Relaxed structures: CdV2O6

In CdV2O6, every V atom was replaced by P, Ta or Bi. Each began in the structure of CdV2O6, and the atoms and the lattice relaxed within its symmetry.

CdTa2O6 (C2/m), held on the lattice of CdV2O6, relaxed in PBEsol (VASP):
{"group": "C2/m", "cell": {"a": 9.387, "b": 3.542, "c": 6.954, "beta": 113.36}, "sites": [["Cd", "2a", 0, 0, 0], ["O", "4i", 0.0019, 0, 0.3139], ["O", "4i", 0.1663, 0.5, 0.089], ["O", "4i", 0.1918, 0.5, 0.5556], ["Ta", "4i", 0.1802, 0, 0.6476]]}
